Relaxed structures: Mg3Ir2ZnSi2

One point defect at a time was put into Mg3Ir2ZnSi2: Ir vacancy (site 2 of 2); Mg-on-Ir antisite (site 2 of 2). The perfect cell has 32 atoms. Its lattice was held, and the atoms relaxed.

Mg3Ir2ZnSi2 (P3m1), relaxed in r2SCAN+SOC:
{"group": "P3m1", "cell": {"a": 4.133, "c": 8.656}, "sites": [["Ir", "1b", "1/3", "2/3", 0.6825], ["Ir", "1c", "2/3", "1/3", 0.1749], ["Mg", "1b", "1/3", "2/3", 0.3448], ["Mg", "1b", "1/3", "2/3", 0.9997], ["Mg", "1c", "2/3", "1/3", 0.5186], ["Si", "1a", 0, 0, 0.1785], ["Si", "1a", 0, 0, 0.6893], ["Zn", "1c", "2/3", "1/3", 0.8489]]}

A neutral Ir vacancy (site 2 of 2) in Mg3Ir2ZnSi2 (P3m1), 32-atom cell, relaxed in r2SCAN:
{"group": "P3m1", "cell": {"a": 8.265, "c": 8.671}, "sites": [["Ir", "1b", "1/3", "2/3", 0.3172], ["Ir", "3d", 0.3332, 0.1666, 0.3175], ["Ir", "3d", 0.5013, 0.0027, 0.8249], ["Mg", "1a", 0, 0, 0.4721], ["Mg", "1b", "1/3", "2/3", 0], ["Mg", "1b", "1/3", "2/3", 0.6521], ["Mg", "3d", 0.3211, 0.1605, 0.9991], ["Mg", "3d", 0.3238, 0.1619, 0.6583], ["Mg", "3d", 0.5022, 0.0045, 0.4816], ["Si", "1c", "2/3", "1/3", 0.3088], ["Si", "1c", "2/3", "1/3", 0.8228], ["Si", "3d", 0.1678, 0.3356, 0.3109], ["Si", "3d", 0.1717, 0.3434, 0.8189], ["Zn", "1a", 0, 0, 0.162], ["Zn", "3d", 0.5017, 0.0034, 0.1523]]}

A neutral Ir vacancy (site 2 of 2) in Mg3Ir2ZnSi2 (P3m1), 32-atom cell, relaxed in PBEsol:
{"group": "P3m1", "cell": {"a": 8.26, "c": 8.618}, "sites": [["Ir", "1b", "1/3", "2/3", 0.3167], ["Ir", "3d", 0.3331, 0.1665, 0.3174], ["Ir", "3d", 0.5013, 0.0026, 0.8256], ["Mg", "1a", 0, 0, 0.4761], ["Mg", "1b", "1/3", "2/3", 0.6519], ["Mg", "1b", "1/3", "2/3", 0.9999], ["Mg", "3d", 0.3205, 0.1603, 0.9991], ["Mg", "3d", 0.3269, 0.1634, 0.6568], ["Mg", "3d", 0.5017, 0.0034, 0.4826], ["Si", "1c", "2/3", "1/3", 0.3082], ["Si", "1c", "2/3", "1/3", 0.8251], ["Si", "3d", 0.1677, 0.3355, 0.3101], ["Si", "3d", 0.1708, 0.3416, 0.8188], ["Zn", "1a", 0, 0, 0.1631], ["Zn", "3d", 0.5018, 0.0035, 0.1511]]}

A neutral Ir vacancy (site 2 of 2) in Mg3Ir2ZnSi2 (P3m1), 32-atom cell, relaxed in r2SCAN+SOC:
{"group": "P3m1", "cell": {"a": 8.267, "c": 8.656}, "sites": [["Ir", "1b", "1/3", "2/3", 0.3173], ["Ir", "3d", 0.3332, 0.1666, 0.3175], ["Ir", "3d", 0.5014, 0.0027, 0.825], ["Mg", "1a", 0, 0, 0.4724], ["Mg", "1b", "1/3", "2/3", 0], ["Mg", "1b", "1/3", "2/3", 0.6518], ["Mg", "3d", 0.3214, 0.1607, 0.999], ["Mg", "3d", 0.3243, 0.1621, 0.6581], ["Mg", "3d", 0.5022, 0.0043, 0.4819], ["Si", "1c", "2/3", "1/3", 0.3091], ["Si", "1c", "2/3", "1/3", 0.823], ["Si", "3d", 0.1678, 0.3355, 0.3111], ["Si", "3d", 0.1723, 0.3445, 0.8186], ["Zn", "1a", 0, 0, 0.162], ["Zn", "3d", 0.5017, 0.0034, 0.1521]]}

A neutral Mg-on-Ir antisite (site 2 of 2) in Mg3Ir2ZnSi2 (P3m1), 32-atom cell, relaxed in r2SCAN:
{"group": "P3m1", "cell": {"a": 8.265, "c": 8.671}, "sites": [["Ir", "1b", "1/3", "2/3", 0.3171], ["Ir", "3d", 0.3333, 0.1666, 0.318], ["Ir", "3d", 0.5017, 0.0034, 0.8235], ["Mg", "1a", 0, 0, 0.4723], ["Mg", "1a", 0, 0, 0.8362], ["Mg", "1b", "1/3", "2/3", 0.0013], ["Mg", "1b", "1/3", "2/3", 0.6484], ["Mg", "3d", 0.0002, 0.5001, 0.4778], ["Mg", "3d", 0.3399, 0.17, 0.6518], ["Mg", "3d", 0.3482, 0.1741, 0.0051], ["Si", "1c", "2/3", "1/3", 0.3109], ["Si", "1c", "2/3", "1/3", 0.8181], ["Si", "3d", 0.1669, 0.3338, 0.3105], ["Si", "3d", 0.1777, 0.3553, 0.8189], ["Zn", "1a", 0, 0, 0.1574], ["Zn", "3d", 0.0029, 0.5014, 0.1576]]}

A neutral Mg-on-Ir antisite (site 2 of 2) in Mg3Ir2ZnSi2 (P3m1), 32-atom cell, relaxed in PBEsol:
{"group": "P3m1", "cell": {"a": 8.26, "c": 8.618}, "sites": [["Ir", "1b", "1/3", "2/3", 0.3168], ["Ir", "3d", 0.3331, 0.1665, 0.3179], ["Ir", "3d", 0.5018, 0.0035, 0.8243], ["Mg", "1a", 0, 0, 0.4746], ["Mg", "1a", 0, 0, 0.8362], ["Mg", "1b", "1/3", "2/3", 0.0014], ["Mg", "1b", "1/3", "2/3", 0.6478], ["Mg", "3d", 0.0003, 0.5002, 0.4795], ["Mg", "3d", 0.3401, 0.1701, 0.6507], ["Mg", "3d", 0.3477, 0.1738, 0.0051], ["Si", "1c", "2/3", "1/3", 0.3103], ["Si", "1c", "2/3", "1/3", 0.8183], ["Si", "3d", 0.1669, 0.3339, 0.3099], ["Si", "3d", 0.1772, 0.3545, 0.8191], ["Zn", "1a", 0, 0, 0.1576], ["Zn", "3d", 0.0029, 0.5015, 0.1562]]}

A neutral Mg-on-Ir antisite (site 2 of 2) in Mg3Ir2ZnSi2 (P3m1), 32-atom cell, relaxed in r2SCAN+SOC:
{"group": "P3m1", "cell": {"a": 8.267, "c": 8.656}, "sites": [["Ir", "1b", "1/3", "2/3", 0.3171], ["Ir", "3d", 0.3333, 0.1666, 0.3181], ["Ir", "3d", 0.5016, 0.0032, 0.8235], ["Mg", "1a", 0, 0, 0.4724], ["Mg", "1a", 0, 0, 0.836], ["Mg", "1b", "1/3", "2/3", 0.001], ["Mg", "1b", "1/3", "2/3", 0.6483], ["Mg", "3d", 0.0002, 0.5001, 0.4782], ["Mg", "3d", 0.34, 0.17, 0.6519], ["Mg", "3d", 0.3483, 0.1742, 0.0048], ["Si", "1c", "2/3", "1/3", 0.311], ["Si", "1c", "2/3", "1/3", 0.8179], ["Si", "3d", 0.1669, 0.3339, 0.3108], ["Si", "3d", 0.1776, 0.3553, 0.8187], ["Zn", "1a", 0, 0, 0.1575], ["Zn", "3d", 0.003, 0.5015, 0.1573]]}
